Computed properties of TlHSe (I4mm)

This crystal was modelled from CsHSe (I4mm) by replacing Cs by Tl.

Structure relaxed by r2SCAN+rVV10 in the program VASP. Also run on that structure: the hybrid HSE06 (VASP) and TM (VASP). Relaxed separately: rev-vdW-DF2 (Quantum ESPRESSO).

Computing times, on virtual CPUs of a shared Intel Xeon server
Method | k-points | One run
r2SCAN+rVV10 (VASP) | 8×8×8 | not given
rev-vdW-DF2 (Quantum ESPRESSO) | 8×8×8 | 3.1 min on 2 CPUs
TM (VASP) | 8×8×8 | not given
GLLB-SC (GPAW) | 8×8×8 | not given
HSEsol (VASP) | 5×5×5 | not given
HSE06 (VASP) | 5×5×5 | not given
One run is the wall time to compute the 3-atom cell from scratch, at fixed geometry with those k-points, plus any analysis of its bands, orbitals and charges, which differs between methods.

A machine-learned potential finds that this structure, once disturbed, distorts and gains at least 70 meV per atom. Spin-orbit coupling is left out of the properties listed below, though the crystal holds Tl. TM is Tao and Mo's meta-GGA, which comes from an expansion of the density matrix. TM typically makes a semiconductor's gap 1.0 eV too narrow.

The crystal is tetragonal (I4mm). Its primitive cell in POSCAR format:
TlHSe
1.0
-2.2913 2.2913 3.6927
2.2913 -2.2913 3.6927
2.2913 2.2913 -3.6927
H Se Tl
1 1 1
Direct
0.3795 0.3795 0
0.5802 0.5802 0
0.0073 0.0073 0

At 0 K, rev-vdW-DF2 finds it unstable, with imaginary vibration at the zone centre (down to 29i cm⁻¹).

Property | r2SCAN+rVV10 | HSE06 | rev-vdW-DF2 | TM
Band gap (eV) | 1.57 | 2.05 | 1.29 | 1.43
Formation energy (eV/atom) | −0.148 | n/a | −0.102 | n/a
Volume per atom (Å³) | 25.85 | n/a | 26.35 | n/a
Harmonic-mean hole mass (m_e) | 0.41 | n/a | 0.41 | 0.42
Highest TO phonon at Γ (cm⁻¹) | n/a | n/a | 2176 | n/a

In r2SCAN+rVV10 the gap is indirect; the valence edge is mainly Se p and Tl s; the conduction edge is mainly Tl p and Se p. LDA in the program GPAW disagrees on the volume per atom, giving 22.55 Å³. Local-orbital vdW-DF2 in the program SIESTA disagrees on the volume per atom, giving 29.63 Å³.